Relaxed structures: In4BiTe3

In In4BiTe3, one Te atom in 12 (site 1 of 2) was replaced by P or I. All runs used one cell of 32 atoms, in which the atoms and the lattice relaxed.

In4BiTe3 (I4/mmm), relaxed in HSE06:
{"group": "I4/mmm", "cell": {"a": 6.24, "c": 12.351}, "sites": [["Bi", "2a", 0, 0, 0], ["In", "4c", 0, 0.5, 0], ["In", "4e", 0, 0, 0.2507], ["Te", "2b", 0, 0, 0.5], ["Te", "4d", 0, 0.5, 0.25]]}

In4BiTe3 (I4/mmm), relaxed in HISS:
{"group": "I4/mmm", "cell": {"a": 6.217, "c": 12.303}, "sites": [["Bi", "2a", 0, 0, 0], ["In", "4c", 0, 0.5, 0], ["In", "4e", 0, 0, 0.2505], ["Te", "2b", 0, 0, 0.5], ["Te", "4d", 0, 0.5, 0.25]]}

P substituting for Te (site 1 of 2) in In4BiTe3 (I4/mmm), 1 in 12, relaxed in r2SCAN:
{"group": "I4/mmm", "cell": {"a": 8.786, "c": 24.571}, "sites": [["Bi", "4c", 0, 0.5, 0], ["Bi", "4e", 0, 0, 0.2485], ["In", "4e", 0, 0, 0.1138], ["In", "4e", 0, 0, 0.376], ["In", "8f", 0.25, 0.25, 0.25], ["In", "8g", 0, 0.5, 0.1252], ["In", "8h", 0.2315, 0.2315, 0], ["P", "2a", 0, 0, 0], ["Te", "2b", 0, 0, 0.5], ["Te", "4d", 0, 0.5, 0.25], ["Te", "16m", 0.2499, 0.2499, 0.3753]]}

P substituting for Te (site 1 of 2) in In4BiTe3 (I4/mmm), 1 in 12, relaxed in PBEsol:
{"group": "I4/mmm", "cell": {"a": 8.688, "c": 24.336}, "sites": [["Bi", "4c", 0, 0.5, 0], ["Bi", "4e", 0, 0, 0.2477], ["In", "4e", 0, 0, 0.1136], ["In", "4e", 0, 0, 0.3758], ["In", "8f", 0.25, 0.25, 0.25], ["In", "8g", 0, 0.5, 0.1254], ["In", "8h", 0.2321, 0.2321, 0], ["P", "2a", 0, 0, 0], ["Te", "2b", 0, 0, 0.5], ["Te", "4d", 0, 0.5, 0.25], ["Te", "16m", 0.2499, 0.2499, 0.1248]]}

P substituting for Te (site 1 of 2) in In4BiTe3 (I4/mmm), 1 in 12, relaxed in HSE06:
{"group": "I4/mmm", "cell": {"a": 8.765, "c": 24.488}, "sites": [["Bi", "4c", 0, 0.5, 0], ["Bi", "4e", 0, 0, 0.2485], ["In", "4e", 0, 0, 0.1138], ["In", "4e", 0, 0, 0.376], ["In", "8f", 0.25, 0.25, 0.25], ["In", "8g", 0, 0.5, 0.1252], ["In", "8h", 0.2313, 0.2313, 0], ["P", "2a", 0, 0, 0], ["Te", "2b", 0, 0, 0.5], ["Te", "4d", 0, 0.5, 0.25], ["Te", "16m", 0.2498, 0.2498, 0.3753]]}

P substituting for Te (site 1 of 2) in In4BiTe3 (I4/mmm), 1 in 12, relaxed in HISS:
{"group": "I4/mmm", "cell": {"a": 8.731, "c": 24.382}, "sites": [["Bi", "4c", 0, 0.5, 0], ["Bi", "4e", 0, 0, 0.2489], ["In", "4e", 0, 0, 0.1138], ["In", "4e", 0, 0, 0.3762], ["In", "8f", 0.25, 0.25, 0.25], ["In", "8g", 0, 0.5, 0.1251], ["In", "8h", 0.2313, 0.2313, 0], ["P", "2a", 0, 0, 0], ["Te", "2b", 0, 0, 0.5], ["Te", "4d", 0, 0.5, 0.25], ["Te", "16m", 0.2498, 0.2498, 0.3753]]}

I substituting for Te (site 1 of 2) in In4BiTe3 (I4/mmm), 1 in 12, relaxed in r2SCAN:
{"group": "I4/mmm", "cell": {"a": 8.867, "c": 25.003}, "sites": [["Bi", "4c", 0, 0.5, 0], ["Bi", "4e", 0, 0, 0.2541], ["I", "2a", 0, 0, 0], ["In", "4e", 0, 0, 0.1327], ["In", "4e", 0, 0, 0.3767], ["In", "8f", 0.25, 0.25, 0.25], ["In", "8g", 0, 0.5, 0.1251], ["In", "8h", 0.2425, 0.2425, 0.5], ["Te", "2b", 0, 0, 0.5], ["Te", "4d", 0, 0.5, 0.25], ["Te", "16m", 0.2482, 0.2482, 0.1249]]}

I substituting for Te (site 1 of 2) in In4BiTe3 (I4/mmm), 1 in 12, relaxed in PBEsol:
{"group": "I4/mmm", "cell": {"a": 8.767, "c": 24.714}, "sites": [["Bi", "4c", 0, 0.5, 0], ["Bi", "4e", 0, 0, 0.254], ["I", "2a", 0, 0, 0], ["In", "4e", 0, 0, 0.1316], ["In", "4e", 0, 0, 0.377], ["In", "8f", 0.25, 0.25, 0.25], ["In", "8g", 0, 0.5, 0.1255], ["In", "8h", 0.2431, 0.2431, 0.5], ["Te", "2b", 0, 0, 0.5], ["Te", "4d", 0, 0.5, 0.25], ["Te", "16m", 0.2485, 0.2485, 0.1248]]}

I substituting for Te (site 1 of 2) in In4BiTe3 (I4/mmm), 1 in 12, relaxed in HSE06:
{"group": "I4/mmm", "cell": {"a": 8.848, "c": 24.927}, "sites": [["Bi", "4c", 0, 0.5, 0], ["Bi", "4e", 0, 0, 0.2544], ["I", "2a", 0, 0, 0], ["In", "4e", 0, 0, 0.1328], ["In", "4e", 0, 0, 0.3769], ["In", "8f", 0.25, 0.25, 0.25], ["In", "8g", 0, 0.5, 0.1252], ["In", "8h", 0.2426, 0.2426, 0.5], ["Te", "2b", 0, 0, 0.5], ["Te", "4d", 0, 0.5, 0.25], ["Te", "16m", 0.2481, 0.2481, 0.1249]]}

I substituting for Te (site 1 of 2) in In4BiTe3 (I4/mmm), 1 in 12, relaxed in HISS:
{"group": "I4/mmm", "cell": {"a": 8.814, "c": 24.835}, "sites": [["Bi", "4c", 0, 0.5, 0], ["Bi", "4e", 0, 0, 0.2542], ["I", "2a", 0, 0, 0], ["In", "4e", 0, 0, 0.1328], ["In", "4e", 0, 0, 0.3767], ["In", "8f", 0.25, 0.25, 0.25], ["In", "8g", 0, 0.5, 0.125], ["In", "8h", 0.2424, 0.2424, 0.5], ["Te", "2b", 0, 0, 0.5], ["Te", "4d", 0, 0.5, 0.25], ["Te", "16m", 0.2478, 0.2478, 0.1249]]}
